Relaxed structures: Rh3Sn4

Films of Rh3Sn4 with (10-11) faces were cut to different thicknesses. Each has the bulk's composition, and bare surfaces. The in-plane lattice was held at the bulk's, and all atoms relaxed.

Rh3Sn4 (R-3m), relaxed in PBEsol:
{"group": "R-3m", "cell": {"a": 4.091, "c": 28.659}, "sites": [["Rh", "3a", 0, 0, 0], ["Rh", "6c", 0, 0, 0.0964], ["Sn", "6c", 0, 0, 0.1985], ["Sn", "6c", 0, 0, 0.3792]]}

The (10-11) surface of Rh3Sn4 (R-3m), 3.5 Å film, relaxed in r2SCAN:
7
Lattice="9.9015 0.0037 0 -0.854 4.0189 0 0 0 15.6662" pbc="T T F"
Sn 4.156 0.883 6.72
Rh 2.127 2.552 7.182
Sn 1.054 0.224 7.517
Rh 9.047 1.922 7.833
Sn 7.138 3.617 8.149
Rh 6.065 1.289 8.484
Sn 4.036 2.958 8.946

The (10-11) surface of Rh3Sn4 (R-3m), 3.5 Å film, relaxed in PBEsol:
7
Lattice="9.8408 -0.0001 0 -0.8503 4.0015 0 0 0 15.6662" pbc="T T F"
Sn 4.129 0.877 6.719
Rh 2.109 2.539 7.188
Sn 1.05 0.223 7.519
Rh 8.991 1.91 7.833
Sn 7.091 3.598 8.147
Rh 6.031 1.282 8.479
Sn 4.012 2.943 8.947

The (10-11) surface of Rh3Sn4 (R-3m), 7.0 Å film, relaxed in r2SCAN:
14
Lattice="9.9015 0.0037 0 -0.854 4.0189 0 0 0 19.1822" pbc="T T F"
Sn 3.858 0.82 6.764
Sn 7.629 3.721 7.381
Rh 6.418 1.364 7.571
Rh 2.147 2.556 8.004
Sn 4.702 3.099 8.548
Rh 9.085 1.93 8.597
Sn 1.244 0.264 8.954
Sn 6.947 1.476 10.228
Sn 2.635 2.66 10.634
Rh 8.154 3.833 10.585
Rh 5.191 3.203 11.179
Rh 1.773 0.377 11.611
Sn -0.291 2.038 11.802
Sn 4.333 0.921 12.418

The (10-11) surface of Rh3Sn4 (R-3m), 7.0 Å film, relaxed in PBEsol:
14
Lattice="9.8408 -0.0001 0 -0.8503 4.0015 0 0 0 19.1822" pbc="T T F"
Sn 3.838 0.815 6.774
Sn 7.585 3.703 7.405
Rh 6.389 1.358 7.578
Rh 2.134 2.545 7.994
Rh 9.041 1.921 8.622
Sn 4.679 3.085 8.558
Sn 1.251 0.266 8.951
Sn 6.889 1.464 10.232
Sn 2.611 2.646 10.625
Rh 8.089 3.81 10.56
Rh 5.156 3.187 11.188
Rh 1.751 0.372 11.604
Sn -0.295 2.029 11.778
Sn 4.303 0.914 12.408

The (10-11) surface of Rh3Sn4 (R-3m), 10.5 Å film, relaxed in r2SCAN:
21
Lattice="9.9015 0.0037 0 -0.854 4.0189 0 0 0 22.6983" pbc="T T F"
Sn 3.541 0.753 6.893
Sn 7.397 3.672 7.046
Rh 6.296 1.338 7.542
Rh 9.101 1.934 7.959
Rh 1.899 2.504 8.144
Sn 4.56 3.069 8.457
Sn 0.844 0.179 9.22
Sn 7.463 1.586 10.031
Sn 2.618 2.657 10.653
Rh 5.461 3.261 10.936
Rh 8.192 3.841 11.349
Rh 1.876 0.399 11.762
Sn 4.718 1.003 12.045
Sn -0.126 2.073 12.668
Sn 6.493 3.48 13.478
Sn 2.777 0.59 14.241
Rh 5.437 1.155 14.554
Rh 8.137 1.729 14.739
Rh 1.04 2.321 15.156
Sn 8.987 4.01 15.652
Sn 3.795 2.907 15.805

The (10-11) surface of Rh3Sn4 (R-3m), 10.5 Å film, relaxed in PBEsol:
21
Lattice="9.8408 -0.0001 0 -0.8503 4.0015 0 0 0 22.6983" pbc="T T F"
Sn 3.511 0.746 6.927
Sn 7.351 3.653 7.058
Rh 6.258 1.33 7.555
Rh 9.051 1.923 7.962
Rh 1.875 2.49 8.152
Sn 4.535 3.055 8.481
Sn 0.834 0.177 9.226
Sn 7.42 1.577 10.033
Sn 2.594 2.642 10.658
Rh 5.44 3.247 10.942
Rh 8.14 3.821 11.349
Rh 1.85 0.393 11.756
Sn 4.696 0.998 12.04
Sn -0.13 2.063 12.665
Sn 6.456 3.463 13.472
Sn 2.755 0.585 14.218
Rh 5.415 1.151 14.547
Rh 8.079 1.717 14.736
Rh 1.032 2.31 15.143
Sn 8.93 3.989 15.64
Sn 3.779 2.894 15.771
